Relaxed structures: ZrPdSb

In ZrPdSb, every Pd atom was replaced by Ag, Pt or Au. Each began in the structure of ZrPdSb, and the atoms and the lattice relaxed within its symmetry.

ZrPdSb (Pnma), relaxed in PBEsol (our DFT code):
{"group": "Pnma", "cell": {"a": 6.764, "b": 4.302, "c": 7.918}, "sites": [["Pd", "4c", 0.1665, 0.25, 0.4266], ["Sb", "4c", 0.2323, 0.75, 0.6062], ["Zr", "4c", 0.0169, 0.25, 0.8043]]}

ZrPdSb (Pnma), relaxed in MS-PBEl (VASP):
{"group": "Pnma", "cell": {"a": 6.826, "b": 4.32, "c": 7.939}, "sites": [["Pd", "4c", 0.1717, 0.25, 0.4229], ["Sb", "4c", 0.2256, 0.75, 0.6035], ["Zr", "4c", 0.0129, 0.25, 0.8057]]}

ZrPdSb (Pnma), relaxed in HSE06 (our DFT code):
{"group": "Pnma", "cell": {"a": 6.829, "b": 4.316, "c": 7.937}, "sites": [["Pd", "4c", 0.1633, 0.25, 0.4269], ["Sb", "4c", 0.2339, 0.75, 0.6063], ["Zr", "4c", 0.0174, 0.25, 0.8034]]}

ZrAgSb (Pnma), relaxed in r2SCAN (our DFT code):
{"group": "Pnma", "cell": {"a": 7.163, "b": 4.04, "c": 8.841}, "sites": [["Ag", "4c", 0.1342, 0.25, 0.4493], ["Sb", "4c", 0.2409, 0.75, 0.6533], ["Zr", "4c", 0.0431, 0.25, 0.8534]]}

ZrAgSb (Pnma), relaxed in HSE06 (our DFT code):
{"group": "Pnma", "cell": {"a": 7.152, "b": 4.034, "c": 8.786}, "sites": [["Ag", "4c", 0.1346, 0.25, 0.4475], ["Sb", "4c", 0.2415, 0.75, 0.6512], ["Zr", "4c", 0.042, 0.25, 0.8511]]}

ZrPtSb (Pnma), relaxed in r2SCAN (our DFT code) (doubtful: it relaxed to a cell whose proportions differ from the given one's by over 8%):
{"group": "Pnma", "cell": {"a": 6.9, "b": 4.04, "c": 8.671}, "sites": [["Pt", "4c", 0.2082, 0.25, 0.3918], ["Sb", "4c", 0.1843, 0.75, 0.5968], ["Zr", "4c", 0.0013, 0.75, 0.1635]]}

ZrPtSb (Pnma), relaxed in HSE06 (our DFT code):
{"group": "Pnma", "cell": {"a": 6.815, "b": 4.315, "c": 7.995}, "sites": [["Pt", "4c", 0.1893, 0.25, 0.411], ["Sb", "4c", 0.2111, 0.75, 0.5956], ["Zr", "4c", 0.0049, 0.25, 0.8097]]}

ZrAuSb (Pnma), relaxed in PBEsol (our DFT code):
{"group": "Pnma", "cell": {"a": 6.731, "b": 4.042, "c": 9.212}, "sites": [["Au", "4c", 0.2177, 0.25, 0.4057], ["Sb", "4c", 0.1965, 0.75, 0.609], ["Zr", "4c", 0.0081, 0.75, 0.1826]]}

ZrAuSb (Pnma), relaxed in MS-PBEl (VASP):
{"group": "Pnma", "cell": {"a": 6.779, "b": 4.09, "c": 9.124}, "sites": [["Au", "4c", 0.2146, 0.25, 0.4018], ["Sb", "4c", 0.1958, 0.75, 0.6043], ["Zr", "4c", 0.0081, 0.75, 0.1799]]}

ZrAuSb (Pnma), relaxed in HSE06 (our DFT code):
{"group": "Pnma", "cell": {"a": 6.772, "b": 4.073, "c": 9.239}, "sites": [["Au", "4c", 0.2113, 0.25, 0.4081], ["Sb", "4c", 0.2018, 0.75, 0.6115], ["Zr", "4c", 0.0036, 0.75, 0.1808]]}
